Relaxed structures: Co2FeAl

In Co2FeAl, every Al atom was replaced by Mg, Zn, Cd or In. Each began in the structure of Co2FeAl, and the atoms and the lattice relaxed within its symmetry.

Co2FeZn (P4/mmm), spin-polarized, relaxed in PBE (GPAW) (doubtful):
{"group": "P4/mmm", "cell": {"a": 2.865, "c": 5.708}, "sites": [["Co", "2h", 0.5, 0.5, 0.2381], ["Fe", "1a", 0, 0, 0], ["Zn", "1b", 0, 0, 0.5]]}

Co2FeIn (P4/mmm), held on the lattice of Co2FeAl, spin-polarized, relaxed in PBE (GPAW):
{"group": "P4/mmm", "cell": {"a": 2.869, "c": 5.692}, "sites": [["Co", "2h", 0.5, 0.5, 0.2215], ["Fe", "1a", 0, 0, 0], ["In", "1b", 0, 0, 0.5]]}
